Trigonal K2SrC2O6 from first principles

This crystal was modelled from K2CaC2O6 (R-3m) by replacing Ca by Sr.

Structure relaxed by r2SCAN in the program VASP. Also run on that structure: the hybrid HSE06@PBE (GPAW). Relaxed separately: PBEsol (VASP) and the machine-learned potential MACE-MPA-0.

Computing times, on virtual CPUs of a shared Intel Xeon server
Method | k-points | One run
r2SCAN (VASP) | 6×6×6 | not given
r2SCAN (GPAW) | 6×6×6 | 5.3 min on 8 CPUs
PBEsol (VASP) | 6×6×6 | not given
r2SCAN+D3(BJ) (GPAW) | 6×6×6 | 17 min on 2 CPUs
HSE06@PBE (GPAW) | 3×3×3 | 2.5 min on 4 CPUs
MACE-MPA-0 | n/a | under 1 s on 1 CPU
One run is the wall time to compute the 11-atom cell from scratch, at fixed geometry with those k-points, plus any analysis of its bands, orbitals and charges, which differs between methods.

The formation energy's elemental references include diamond-cubic C.

The crystal is trigonal, R-3m (No. 166, hexagonal axes), with a = 5.471 Å, c = 19.014 Å. Its sites are C 6c (0, 0, 0.4183); O 18h (0.1968, 0.3936, 0.0851); K 6c (0, 0, 0.2033); Sr 3a (0, 0, 0). Sr has 6 O at 2.47 Å; C has 3 O at 1.29 Å.

Property | Method and value
Band gap (eV) | r2SCAN gives 4.51, HSE06@PBE gives 5.80, PBEsol gives 3.93
Formation energy (eV/atom) | r2SCAN gives −2.180, PBEsol gives −2.080, MACE-MPA-0 gives −2.176
Volume per atom (Å³) | r2SCAN gives 14.93, PBEsol gives 14.83, MACE-MPA-0 gives 15.68
Mean static permittivity | PBEsol gives 7.2
Bulk modulus (GPa) | PBEsol gives 47, MACE-MPA-0 gives 40
Harmonic-mean electron mass (m_e) | r2SCAN gives 0.686, PBEsol gives 0.677
Long-wavelength refractive index | PBEsol gives 1.60
Shear modulus (GPa) | PBEsol gives 20, MACE-MPA-0 gives 20
Debye temperature from elasticity (K) | PBEsol gives 357, MACE-MPA-0 gives 355
Highest TO phonon at Γ (cm⁻¹) | PBEsol gives 1415, MACE-MPA-0 gives 1371

In r2SCAN the gap is direct; the valence edge is mainly O p.

At 0 K, PBEsol finds no imaginary vibration at the zone centre.